Relaxed structures: Fe2B

In Fe2B at 8 GPa, every Fe atom was replaced by Mn, Co or Ni. Each began in the structure of Fe2B, and the atoms and the lattice relaxed at 8 GPa within its symmetry.

Fe2B (I4/mcm), at 8 GPa, spin-polarized, relaxed in LDA (VASP) (doubtful):
{"group": "I4/mcm", "cell": {"a": 4.914, "c": 3.993}, "sites": [["B", "4a", 0, 0, 0.25], ["Fe", "8h", 0.1606, 0.3394, 0]]}

Fe2B (I4/mcm), at 8 GPa, spin-polarized, relaxed in SOGGA (VASP):
{"group": "I4/mcm", "cell": {"a": 4.935, "c": 4.093}, "sites": [["B", "4a", 0, 0, 0.25], ["Fe", "8h", 0.1642, 0.3358, 0.5]]}

Fe2B (I4/mcm), at 8 GPa, spin-polarized, relaxed in HSE12s (our DFT code) (doubtful):
{"group": "I4/mcm", "cell": {"a": 5.237, "c": 4.15}, "sites": [["B", "4a", 0, 0, 0.25], ["Fe", "8h", 0.1653, 0.3347, 0]]}

Mn2B (I4/mcm), at 8 GPa, relaxed in LDA (VASP):
{"group": "I4/mcm", "cell": {"a": 4.949, "c": 3.999}, "sites": [["B", "4a", 0, 0, 0.25], ["Mn", "8h", 0.1573, 0.3427, 0]]}

Mn2B (I4/mcm), at 8 GPa, relaxed in HSE06 (our DFT code):
{"group": "I4/mcm", "cell": {"a": 4.959, "c": 3.99}, "sites": [["B", "4a", 0, 0, 0.25], ["Mn", "8h", 0.1562, 0.3438, 0]]}

Mn2B (I4/mcm), at 8 GPa, relaxed in HSE12s (our DFT code):
{"group": "I4/mcm", "cell": {"a": 4.932, "c": 3.968}, "sites": [["B", "4a", 0, 0, 0.25], ["Mn", "8h", 0.156, 0.344, 0]]}

Co2B (I4/mcm), at 8 GPa, spin-polarized, relaxed in r2SCAN (our DFT code):
{"group": "I4/mcm", "cell": {"a": 4.882, "c": 4.211}, "sites": [["B", "4a", 0, 0, 0.25], ["Co", "8h", 0.1681, 0.3319, 0.5]]}

Co2B (I4/mcm), at 8 GPa, spin-polarized, relaxed in PBEsol (our DFT code):
{"group": "I4/mcm", "cell": {"a": 4.868, "c": 4.131}, "sites": [["B", "4a", 0, 0, 0.25], ["Co", "8h", 0.1659, 0.3341, 0.5]]}

Co2B (I4/mcm), at 8 GPa, spin-polarized, relaxed in LDA (VASP):
{"group": "I4/mcm", "cell": {"a": 4.838, "c": 4.069}, "sites": [["B", "4a", 0, 0, 0.25], ["Co", "8h", 0.1646, 0.3354, 0.5]]}

Co2B (I4/mcm), at 8 GPa, spin-polarized, relaxed in HSE06 (our DFT code):
{"group": "I4/mcm", "cell": {"a": 4.862, "c": 4.279}, "sites": [["B", "4a", 0, 0, 0.25], ["Co", "8h", 0.17, 0.33, 0.5]]}

Co2B (I4/mcm), at 8 GPa, spin-polarized, relaxed in HSE12s (our DFT code) (doubtful):
{"group": "I4/mcm", "cell": {"a": 5.217, "c": 4.055}, "sites": [["B", "4a", 0, 0, 0.25], ["Co", "8h", 0.1658, 0.3342, 0]]}

Ni2B (I4/mcm), at 8 GPa, relaxed in r2SCAN (our DFT code):
{"group": "I4/mcm", "cell": {"a": 4.888, "c": 4.167}, "sites": [["B", "4a", 0, 0, 0.25], ["Ni", "8h", 0.1682, 0.3318, 0.5]]}

Ni2B (I4/mcm), at 8 GPa, relaxed in PBEsol (our DFT code):
{"group": "I4/mcm", "cell": {"a": 4.879, "c": 4.164}, "sites": [["B", "4a", 0, 0, 0.25], ["Ni", "8h", 0.1682, 0.3318, 0.5]]}

Ni2B (I4/mcm), at 8 GPa, relaxed in LDA (VASP):
{"group": "I4/mcm", "cell": {"a": 4.842, "c": 4.132}, "sites": [["B", "4a", 0, 0, 0.25], ["Ni", "8h", 0.1679, 0.3321, 0.5]]}

Ni2B (I4/mcm), at 8 GPa, relaxed in SOGGA (VASP):
{"group": "I4/mcm", "cell": {"a": 4.873, "c": 4.146}, "sites": [["B", "4a", 0, 0, 0.25], ["Ni", "8h", 0.1677, 0.3323, 0.5]]}

Ni2B (I4/mcm), at 8 GPa, relaxed in HSE06 (our DFT code):
{"group": "I4/mcm", "cell": {"a": 4.859, "c": 4.203}, "sites": [["B", "4a", 0, 0, 0.25], ["Ni", "8h", 0.1698, 0.3302, 0.5]]}

Ni2B (I4/mcm), at 8 GPa, relaxed in HSE12s (our DFT code):
{"group": "I4/mcm", "cell": {"a": 4.836, "c": 4.199}, "sites": [["B", "4a", 0, 0, 0.25], ["Ni", "8h", 0.1704, 0.3296, 0.5]]}
